Relaxed structures: IrPt

One point defect at a time was put into IrPt: Ir vacancy; Pt-on-Ir antisite; Pt vacancy. The perfect cell has 32 atoms. Its lattice was held, and the atoms relaxed.

A neutral Ir vacancy in IrPt (R-3m), 32-atom cell, relaxed in r2SCAN (VASP):
{"group": "R-3m", "cell": {"a": 11.067, "c": 13.391}, "sites": [["Ir", "9d", 0, 0.5, 0.5], ["Ir", "18g", 0, 0.2537, 0.5], ["Ir", "18h", 0.0826, 0.1652, 0.1687], ["Pt", "3a", 0, 0, 0], ["Pt", "9e", 0, 0.5, 0], ["Pt", "18f", 0, 0.2506, 0], ["Pt", "18h", 0.082, 0.1641, 0.6603]]}

A neutral Ir vacancy in IrPt (R-3m), 32-atom cell, relaxed in PBEsol (VASP):
{"group": "R-3m", "cell": {"a": 11.001, "c": 13.313}, "sites": [["Ir", "9e", 0, 0.5, 0], ["Ir", "18f", 0, 0.2528, 0], ["Ir", "18h", 0.0828, 0.1656, 0.6684], ["Pt", "3b", 0, 0, 0.5], ["Pt", "9d", 0, 0.5, 0.5], ["Pt", "18g", 0, 0.2504, 0.5], ["Pt", "18h", 0.0822, 0.1644, 0.1613]]}

A neutral Pt-on-Ir antisite in IrPt (R-3m), 32-atom cell, relaxed in r2SCAN (VASP):
{"group": "R-3m", "cell": {"a": 11.067, "c": 13.391}, "sites": [["Ir", "9d", 0, 0.5, 0.5], ["Ir", "18g", 0, 0.2527, 0.5], ["Ir", "18h", 0.0831, 0.1663, 0.1667], ["Pt", "3a", 0, 0, 0], ["Pt", "3b", 0, 0, 0.5], ["Pt", "9e", 0, 0.5, 0], ["Pt", "18f", 0, 0.2495, 0], ["Pt", "18h", 0.084, 0.168, 0.6672]]}

A neutral Pt-on-Ir antisite in IrPt (R-3m), 32-atom cell, relaxed in PBEsol (VASP):
{"group": "R-3m", "cell": {"a": 11.001, "c": 13.313}, "sites": [["Ir", "9e", 0, 0.5, 0], ["Ir", "18f", 0, 0.2525, 0], ["Ir", "18h", 0.0832, 0.1663, 0.6667], ["Pt", "3a", 0, 0, 0], ["Pt", "3b", 0, 0, 0.5], ["Pt", "9d", 0, 0.5, 0.5], ["Pt", "18g", 0, 0.2495, 0.5], ["Pt", "18h", 0.084, 0.1679, 0.1672]]}

A neutral Pt vacancy in IrPt (R-3m), 32-atom cell, relaxed in r2SCAN (VASP):
{"group": "R-3m", "cell": {"a": 11.067, "c": 13.391}, "sites": [["Ir", "3b", 0, 0, 0.5], ["Ir", "9d", 0, 0.5, 0.5], ["Ir", "18g", 0, 0.251, 0.5], ["Ir", "18h", 0.082, 0.1641, 0.1673], ["Pt", "9e", 0, 0.5, 0], ["Pt", "18f", 0, 0.2403, 0], ["Pt", "18h", 0.0848, 0.1697, 0.6662]]}

A neutral Pt vacancy in IrPt (R-3m), 32-atom cell, relaxed in PBEsol (VASP):
{"group": "R-3m", "cell": {"a": 11.001, "c": 13.313}, "sites": [["Ir", "3b", 0, 0, 0.5], ["Ir", "9d", 0, 0.5, 0.5], ["Ir", "18g", 0, 0.2512, 0.5], ["Ir", "18h", 0.082, 0.164, 0.1671], ["Pt", "9e", 0, 0.5, 0], ["Pt", "18f", 0, 0.2411, 0], ["Pt", "18h", 0.0847, 0.1694, 0.6662]]}
